Relaxed structures: Sc8C2O

One point defect at a time was put into Sc8C2O: C vacancy; C interstitial; H interstitial. The perfect cell has 33 atoms. Its lattice was held, and the atoms relaxed.

A neutral C vacancy in Sc8C2O (C2/m), 33-atom cell, relaxed in r2SCAN:
32
Lattice="3.8903 -3.3343 5.3164 -1.718 6.6685 5.3159 -7.3264 -3.3343 5.3153" pbc="T T T"
O 0 -0.003 0.029
Sc -2.758 -1.613 3.923
Sc -2.776 1.618 3.933
Sc -0.012 0.009 4.116
O -1.747 0.016 5.322
Sc 2.093 -3.341 6.624
Sc -6.337 -1.694 6.64
Sc -3.541 -0.043 6.583
Sc -0.731 5.021 6.638
Sc -3.528 -3.341 6.692
Sc -0.701 -1.594 6.704
Sc 1.99 0.019 6.679
Sc -0.708 1.632 6.715
Sc -3.591 3.317 6.734
C 0.231 -3.335 7.93
C -5.367 -0.067 7.91
C 0.249 3.401 7.917
C 0.234 0.02 8.027
C -5.373 3.316 8.029
Sc -1.628 -3.343 9.157
Sc -7.172 -0.051 9.182
Sc -4.43 1.585 9.241
Sc -1.545 3.394 9.219
Sc -4.417 -5.103 9.303
Sc -4.416 -1.553 9.294
Sc 1.156 1.741 9.256
Sc -1.603 0.027 9.36
Sc -7.2 3.3 9.415
O -3.418 -0.021 10.625
Sc -5.236 0.05 11.922
Sc -2.402 -1.622 12.017
Sc -2.399 1.592 12.003

A neutral C vacancy in Sc8C2O (C2/m), 33-atom cell, relaxed in PBEsol:
32
Lattice="3.8434 -3.2921 5.2495 -1.7099 6.5843 5.2581 -7.2632 -3.2921 5.2668" pbc="T T T"
O 0.005 -0.002 0.022
Sc -2.73 -1.592 3.888
Sc -2.743 1.592 3.895
Sc -0.006 0.008 4.057
O -1.734 0.015 5.265
Sc 2.057 -3.297 6.545
Sc -3.515 -0.04 6.519
Sc -3.504 -3.295 6.617
Sc -6.285 -1.674 6.577
Sc -0.71 -1.572 6.627
Sc 1.965 0.016 6.598
Sc -0.713 1.608 6.637
Sc -0.732 4.964 6.572
Sc -3.564 3.276 6.654
C 0.211 -3.293 7.84
C -5.334 -0.062 7.834
C 0.226 3.353 7.832
C 0.218 0.018 7.932
C -5.334 3.277 7.937
Sc -1.614 -3.299 9.077
Sc -7.122 -0.042 9.104
Sc -4.405 1.564 9.145
Sc 1.136 1.724 9.15
Sc -1.549 3.341 9.128
Sc -4.386 -5.031 9.2
Sc -4.388 -1.542 9.19
Sc -1.602 0.025 9.253
Sc -7.144 3.26 9.301
O -3.407 -0.019 10.507
Sc -5.21 0.045 11.795
Sc -2.409 -1.602 11.88
Sc -2.407 1.571 11.872

A neutral C interstitial in Sc8C2O (C2/m), 33-atom cell, relaxed in r2SCAN:
{"group": "P-1", "cell": {"a": 7.384, "b": 8.699, "c": 9.646, "alpha": 102.81, "beta": 98.78, "gamma": 90.59}, "sites": [["C", "1h", 0.5, 0.5, 0.5], ["C", "2i", 0.0895, 0.8366, 0.9147], ["C", "2i", 0.2448, 0.495, 0.7549], ["C", "2i", 0.4187, 0.1637, 0.5855], ["O", "1b", 0, 0, 0.5], ["O", "2i", 0.3337, 0.3337, 0.1652], ["Sc", "2i", 0.0318, 0.408, 0.1998], ["Sc", "2i", 0.0466, 0.915, 0.7027], ["Sc", "2i", 0.1297, 0.7579, 0.1191], ["Sc", "2i", 0.136, 0.246, 0.6275], ["Sc", "2i", 0.1953, 0.0883, 0.0427], ["Sc", "2i", 0.2162, 0.5722, 0.5451], ["Sc", "2i", 0.2884, 0.4129, 0.9635], ["Sc", "2i", 0.2974, 0.9293, 0.462], ["Sc", "2i", 0.3697, 0.7388, 0.8716], ["Sc", "2i", 0.3822, 0.2618, 0.3773], ["Sc", "2i", 0.4617, 0.0848, 0.786], ["Sc", "2i", 0.4704, 0.5817, 0.2922]]}

A neutral C interstitial in Sc8C2O (C2/m), 33-atom cell, relaxed in PBEsol:
{"group": "P-1", "cell": {"a": 7.292, "b": 8.598, "c": 9.557, "alpha": 102.97, "beta": 98.73, "gamma": 90.59}, "sites": [["C", "1h", 0.5, 0.5, 0.5], ["C", "2i", 0.0891, 0.8364, 0.915], ["C", "2i", 0.2444, 0.4953, 0.755], ["C", "2i", 0.4188, 0.1633, 0.5859], ["O", "1b", 0, 0, 0.5], ["O", "2i", 0.3335, 0.3332, 0.1649], ["Sc", "2i", 0.0341, 0.4077, 0.2011], ["Sc", "2i", 0.0464, 0.9159, 0.7037], ["Sc", "2i", 0.1285, 0.7566, 0.1193], ["Sc", "2i", 0.1369, 0.2459, 0.6268], ["Sc", "2i", 0.1959, 0.0878, 0.0432], ["Sc", "2i", 0.2163, 0.5737, 0.5451], ["Sc", "2i", 0.2884, 0.4132, 0.9628], ["Sc", "2i", 0.2968, 0.9279, 0.4619], ["Sc", "2i", 0.3701, 0.7387, 0.8708], ["Sc", "2i", 0.3816, 0.2611, 0.3774], ["Sc", "2i", 0.4622, 0.0849, 0.787], ["Sc", "2i", 0.4692, 0.5809, 0.2916]]}

A neutral H interstitial in Sc8C2O (C2/m), 33-atom cell, relaxed in r2SCAN:
{"group": "P-1", "cell": {"a": 7.384, "b": 8.699, "c": 9.646, "alpha": 102.81, "beta": 98.78, "gamma": 90.59}, "sites": [["C", "2i", 0.0785, 0.3302, 0.9185], ["C", "2i", 0.2541, 0.0032, 0.7478], ["C", "2i", 0.4098, 0.6625, 0.5847], ["H", "1g", 0, 0.5, 0.5], ["O", "1e", 0.5, 0.5, 0], ["O", "2i", 0.1659, 0.1688, 0.3341], ["Sc", "2i", 0.0286, 0.92, 0.2091], ["Sc", "2i", 0.036, 0.4101, 0.7152], ["Sc", "2i", 0.1219, 0.2462, 0.1292], ["Sc", "2i", 0.131, 0.7587, 0.6305], ["Sc", "2i", 0.2022, 0.5732, 0.0355], ["Sc", "2i", 0.211, 0.0866, 0.5369], ["Sc", "2i", 0.2963, 0.9224, 0.9513], ["Sc", "2i", 0.304, 0.4139, 0.4576], ["Sc", "2i", 0.3615, 0.253, 0.8752], ["Sc", "2i", 0.3725, 0.7454, 0.3818], ["Sc", "2i", 0.4552, 0.5794, 0.7958], ["Sc", "2i", 0.4655, 0.0947, 0.2979]]}

A neutral H interstitial in Sc8C2O (C2/m), 33-atom cell, relaxed in PBEsol:
{"group": "P-1", "cell": {"a": 7.292, "b": 8.598, "c": 9.557, "alpha": 102.97, "beta": 98.73, "gamma": 90.59}, "sites": [["C", "2i", 0.0787, 0.3303, 0.9185], ["C", "2i", 0.2539, 0.0031, 0.7481], ["C", "2i", 0.4103, 0.6628, 0.5846], ["H", "1g", 0, 0.5, 0.5], ["O", "1e", 0.5, 0.5, 0], ["O", "2i", 0.1662, 0.1682, 0.3339], ["Sc", "2i", 0.0294, 0.9204, 0.2098], ["Sc", "2i", 0.0368, 0.4107, 0.7149], ["Sc", "2i", 0.1221, 0.2464, 0.1287], ["Sc", "2i", 0.1301, 0.7585, 0.6299], ["Sc", "2i", 0.2029, 0.573, 0.0359], ["Sc", "2i", 0.2111, 0.0862, 0.5376], ["Sc", "2i", 0.2954, 0.9217, 0.9516], ["Sc", "2i", 0.3034, 0.4138, 0.4572], ["Sc", "2i", 0.3621, 0.2531, 0.8759], ["Sc", "2i", 0.3729, 0.7457, 0.3814], ["Sc", "2i", 0.4553, 0.5798, 0.7952], ["Sc", "2i", 0.4648, 0.0947, 0.2975]]}
